Tetragonal TiNi2Ga from first principles

TiNi2Ga was built from TiNi2Al (P4/mmm) by replacing Al by Ga.

How was it computed?
The geometry is from r2SCAN (our DFT code, 500 eV cutoff) under symmetry constraints. Values from the hybrid HSE06 (our DFT code) and PBEsol (our DFT code) follow a separate relaxation.

Computing times, on virtual CPUs of a shared Intel Xeon server
Method | k-points | One run
r2SCAN (our DFT code) | 12×12×6 | 45 s on 1 CPU
r2SCAN (VASP) | 12×12×6 | not given
PBEsol (our DFT code) | 12×12×6 | 33 s on 1 CPU
r2SCAN (our DFT code, second run) | 12×12×6 | 35 s on 1 CPU
HSEsol (our DFT code) | 10×10×5 | 2.1 min on 2 CPUs
HSE06 (our DFT code) | 10×10×5 | 1.7 min on 2 CPUs
RPA@r2SCAN (VASP) | n/a | not given
PBEsol+DMFT (w2dynamics) | 20×20×10 | not given
One run is the wall time to compute the 4-atom cell from scratch, at fixed geometry with those k-points, plus any analysis of its bands, orbitals and charges, which differs between methods. The RPA's time for a cell covers about twenty starts of its program, on the primitive cell and several k-meshes, which count as one run. DMFT's k-points and times are for primitive cells, which can have fewer atoms, and one run covers its bands and all the iterations of its loop.

The properties listed below are for a state with no moment on Ni. HSE06 tends to make a metal's bands too wide and its moments too large, so a GGA is often nearer to measurement. The density of states is a broadened average over interpolated bands, and can be 20% or more from the value at the Fermi level itself.

Where are the atoms?
The crystal is tetragonal (P4/mmm). Its primitive cell in POSCAR format:
TiNi2Ga
1.0
3.0211 0 0
0 3.0211 0
0 0 5.578
Ga Ti Ni
1 1 2
Direct
0 0 0
0 0 0.5
0.5 0.5 0.2545
0.5 0.5 0.7455

What does the calculation predict?
Formation energy (eV/atom): r2SCAN gives −0.421, HSE06 gives −0.443, PBEsol gives −0.454
Volume per atom (Å³): r2SCAN gives 12.73, HSE06 gives 12.79, PBEsol gives 12.58
Bulk modulus (GPa): HSE06 gives 163, PBEsol gives 171
Density of states at E_F (states/eV per atom): r2SCAN gives 0.74, HSE06 gives 0.48, PBEsol gives 0.80
Shear modulus (GPa): HSE06 gives 63, PBEsol gives 54
Debye temperature from elasticity (K): HSE06 gives 409, PBEsol gives 382

It has no band gap in r2SCAN, and the states at the Fermi level are mainly Ni d and Ti d. It has none in HSEsol or HSE06 either. The machine-learned potential PET-OMat-S disagrees on the shear modulus, giving 37 GPa. Dynamical mean-field theory (PBEsol+DMFT in w2dynamics; U = 8.5 eV and J = 0.93 eV on Ni d; U = 3.7 eV and J = 0.57 eV on Ti d) describes the paramagnet at 600 K. Such results depend on U and J. The paramagnet is a Fermi liquid. It has a mass enhancement of 1.3 and no large unscreened d moment.

What is known of its stability?
At 0 K, r2SCAN finds no imaginary vibration at the zone centre, though the machine-learned potential PET-OMat-S finds it unstable, with imaginary vibration in a supercell of 16 atoms (down to 40i cm⁻¹). The RPA's numerical error is about 5 meV per atom in a crystal with a clear gap and 15 in one without, or at times three times that, so it doesn't resolve smaller differences. Its formation energies count from magnetic elements whose own energies can be 0.1 to 0.2 eV per atom off. In RPA@r2SCAN (VASP), at the r2SCAN geometry, this crystal's formation energy from the elements is −0.423 eV/atom.